Relaxed structures: TaNbSeSTe2

Hydrostatic pressure was applied to TaNbSeSTe2. The atoms and the lattice relaxed at each pressure.

TaNbSeSTe2 (P3m1), at 2 GPa, relaxed in r2SCAN+D3(BJ) (VASP):
{"group": "P3m1", "cell": {"a": 3.502, "c": 25.966}, "sites": [["Nb", "1a", 0, 0, 0.1152], ["Nb", "1a", 0, 0, 0.6236], ["S", "1a", 0, 0, 0.8152], ["S", "1c", "2/3", "1/3", 0.0611], ["Se", "1a", 0, 0, 0.3088], ["Se", "1c", "2/3", "1/3", 0.5621], ["Ta", "1c", "2/3", "1/3", 0.3702], ["Ta", "1c", "2/3", "1/3", 0.8696], ["Te", "1a", 0, 0, 0.4436], ["Te", "1a", 0, 0, 0.9437], ["Te", "1c", "2/3", "1/3", 0.1895], ["Te", "1c", "2/3", "1/3", 0.6973]]}

TaNbSeSTe2 (P3m1), at 2 GPa, relaxed in rev-vdW-DF2 (VASP):
{"group": "P3m1", "cell": {"a": 3.493, "c": 25.922}, "sites": [["Nb", "1a", 0, 0, 0.1152], ["Nb", "1a", 0, 0, 0.6236], ["S", "1a", 0, 0, 0.8144], ["S", "1c", "2/3", "1/3", 0.0604], ["Se", "1a", 0, 0, 0.3075], ["Se", "1c", "2/3", "1/3", 0.5611], ["Ta", "1c", "2/3", "1/3", 0.3701], ["Ta", "1c", "2/3", "1/3", 0.8696], ["Te", "1a", 0, 0, 0.4445], ["Te", "1a", 0, 0, 0.9448], ["Te", "1c", "2/3", "1/3", 0.1906], ["Te", "1c", "2/3", "1/3", 0.6983]]}

TaNbSeSTe2 (P3m1), at 4 GPa, relaxed in r2SCAN+D3(BJ) (VASP):
{"group": "P3m1", "cell": {"a": 3.474, "c": 25.529}, "sites": [["Nb", "1a", 0, 0, 0.1151], ["Nb", "1a", 0, 0, 0.6237], ["S", "1a", 0, 0, 0.814], ["S", "1c", "2/3", "1/3", 0.0598], ["Se", "1a", 0, 0, 0.3075], ["Se", "1c", "2/3", "1/3", 0.561], ["Ta", "1c", "2/3", "1/3", 0.3701], ["Ta", "1c", "2/3", "1/3", 0.8696], ["Te", "1a", 0, 0, 0.4448], ["Te", "1a", 0, 0, 0.945], ["Te", "1c", "2/3", "1/3", 0.1907], ["Te", "1c", "2/3", "1/3", 0.6987]]}

TaNbSeSTe2 (P3m1), at 4 GPa, relaxed in rev-vdW-DF2 (VASP):
{"group": "P3m1", "cell": {"a": 3.464, "c": 25.505}, "sites": [["Nb", "1a", 0, 0, 0.1151], ["Nb", "1a", 0, 0, 0.6237], ["S", "1a", 0, 0, 0.8132], ["S", "1c", "2/3", "1/3", 0.059], ["Se", "1a", 0, 0, 0.3062], ["Se", "1c", "2/3", "1/3", 0.5599], ["Ta", "1c", "2/3", "1/3", 0.37], ["Ta", "1c", "2/3", "1/3", 0.8696], ["Te", "1a", 0, 0, 0.4457], ["Te", "1a", 0, 0, 0.9461], ["Te", "1c", "2/3", "1/3", 0.1917], ["Te", "1c", "2/3", "1/3", 0.6998]]}

TaNbSeSTe2 (P3m1), at 8 GPa, relaxed in r2SCAN+D3(BJ) (VASP):
{"group": "P3m1", "cell": {"a": 3.425, "c": 24.952}, "sites": [["Nb", "1a", 0, 0, 0.1151], ["Nb", "1a", 0, 0, 0.6238], ["S", "1a", 0, 0, 0.8123], ["S", "1c", "2/3", "1/3", 0.058], ["Se", "1a", 0, 0, 0.3055], ["Se", "1c", "2/3", "1/3", 0.5593], ["Ta", "1c", "2/3", "1/3", 0.37], ["Ta", "1c", "2/3", "1/3", 0.8696], ["Te", "1a", 0, 0, 0.4465], ["Te", "1a", 0, 0, 0.9468], ["Te", "1c", "2/3", "1/3", 0.1925], ["Te", "1c", "2/3", "1/3", 0.7006]]}

TaNbSeSTe2 (P3m1), at 8 GPa, relaxed in rev-vdW-DF2 (VASP):
{"group": "P3m1", "cell": {"a": 3.41, "c": 24.976}, "sites": [["Nb", "1a", 0, 0, 0.115], ["Nb", "1a", 0, 0, 0.6239], ["S", "1a", 0, 0, 0.8114], ["S", "1c", "2/3", "1/3", 0.0571], ["Se", "1a", 0, 0, 0.3042], ["Se", "1c", "2/3", "1/3", 0.5582], ["Ta", "1c", "2/3", "1/3", 0.3699], ["Ta", "1c", "2/3", "1/3", 0.8696], ["Te", "1a", 0, 0, 0.4476], ["Te", "1a", 0, 0, 0.9479], ["Te", "1c", "2/3", "1/3", 0.1933], ["Te", "1c", "2/3", "1/3", 0.7018]]}
